Relaxed structures: CdSe

Films of CdSe with (110) faces were cut to different thicknesses. Each has the bulk's composition, and bare surfaces. The in-plane lattice was held at the bulk's, and all atoms relaxed.

The (110) surface of CdSe (F-43m), 6.6 Å film, relaxed in PBE (GPAW):
6
Lattice="6.1842 0 0 0 4.3729 0 0 0 17.3729" pbc="T T F"
Se 1.561 0 6.341
Cd 2.854 2.186 6.928
Cd 0.254 0 8.686
Se 4.83 2.186 8.686
Cd 2.854 2.186 10.445
Se 1.561 0 11.032

The (110) surface of CdSe (F-43m), 8.7 Å film, relaxed in PBE (GPAW):
8
Lattice="6.1842 0 0 0 4.3729 0 0 0 19.5593" pbc="T T F"
Se 1.586 0 6.294
Cd 2.798 2.186 7.058
Cd 0.126 0 8.494
Se 4.766 2.186 8.79
Se 1.674 0 10.77
Cd 3.218 2.186 11.065
Cd 5.89 0 12.501
Se 4.678 2.186 13.265

The (110) surface of CdSe (F-43m), 10.9 Å film, relaxed in PBE (GPAW):
10
Lattice="6.1842 0 0 0 4.3729 0 0 0 21.7457" pbc="T T F"
Se 1.524 0 6.322
Cd 2.768 2.186 7.002
Cd 0.141 0 8.59
Se 4.761 2.186 8.705
Se 1.616 0 10.873
Cd 3.187 2.186 10.873
Se 4.761 2.186 13.04
Cd 0.141 0 13.156
Cd 2.768 2.186 14.743
Se 1.524 0 15.423

The (110) surface of CdSe (F-43m), 13.1 Å film, relaxed in PBE (GPAW):
12
Lattice="6.1842 0 0 0 4.3729 0 0 0 23.9322" pbc="T T F"
Se 1.528 0 6.306
Cd 2.754 2.186 7.031
Cd 0.101 0 8.538
Se 4.736 2.186 8.748
Se 1.62 0 10.804
Cd 3.175 2.186 10.957
Cd 0.083 0 12.975
Se 4.712 2.186 13.128
Se 1.644 0 15.184
Cd 3.193 2.186 15.394
Cd 5.846 0 16.902
Se 4.62 2.186 17.626
